Trigonal CsKLiBi from first principles

CsKLiBi was modelled from CsKLiP (R3m) by replacing P by Bi.

The geometry is from HSE06 (VASP, 520 eV cutoff) under symmetry constraints. Values from r2SCAN (VASP) and the machine-learned potential PET-OMat-S follow a separate relaxation.

Computing times, on virtual CPUs of a shared Intel Xeon server
Method | k-points | One run
HSE06 (VASP) | 3×3×3 | 6.1 min on 1 CPU
r2SCAN (VASP) | 7×7×7 | 3.6 min on 1 CPU
r2SCAN+rVV10 (VASP) | 7×7×7 | 3.5 min on 1 CPU
SCAN+rVV10 (VASP) | 7×7×7 | 2.5 min on 2 CPUs
N12-SX (VASP) | 4×4×4 | 80 s on 16 CPUs
PET-OMat-S | n/a | under 1 s on 1 CPU
One run is the wall time to compute the 4-atom cell from scratch, at fixed geometry with those k-points, plus any analysis of its bands, orbitals and charges, which differs between methods. Semilocal runs correct the energies, forces and stresses of HSE06 (VASP) for a coarse k-mesh, and a single run's time leaves them out.

The cell's proportions changed by 27% as it relaxed. Spin-orbit coupling is left out of the properties listed below, though the crystal holds Bi. The HSE06 k-mesh is coarse, which can put its gap about 0.05 eV off.

data_CsKLiBi
_symmetry_space_group_name_H-M 'R3m'
_symmetry_Int_Tables_number 160
_cell_length_a 5.355
_cell_length_b 5.355
_cell_length_c 21.369
_cell_angle_alpha 90
_cell_angle_beta 90
_cell_angle_gamma 120
loop_
_atom_site_label
_atom_site_fract_x
_atom_site_fract_y
_atom_site_fract_z
Li1 0 0 0.4298
Bi1 0 0 0.7624
K1 0 0 0.1737
Cs1 0 0 0.9835

At 0 K, PBEsol in the program VASP finds no imaginary vibration at the zone centre.

Band gap (eV): HSE06 gives 0.35, r2SCAN gives 0.30
Formation energy (eV/atom): HSE06 gives −0.429, r2SCAN gives −0.495, PET-OMat-S gives −0.360
Volume per atom (Å³): HSE06 gives 44.23, r2SCAN gives 43.69, PET-OMat-S gives 45.67
Bulk modulus (GPa): PET-OMat-S gives 7
Harmonic-mean electron mass (m_e): r2SCAN gives 0.105
Shear modulus (GPa): PET-OMat-S gives 5

In HSE06 the conduction edge is mainly Bi s and Cs s. All-electron PBEsol in the program FLEUR disagrees on the band gap, giving 0.00 eV. Local-orbital PBEsol in the program GPAW disagrees on the band gap, giving 0.00 eV.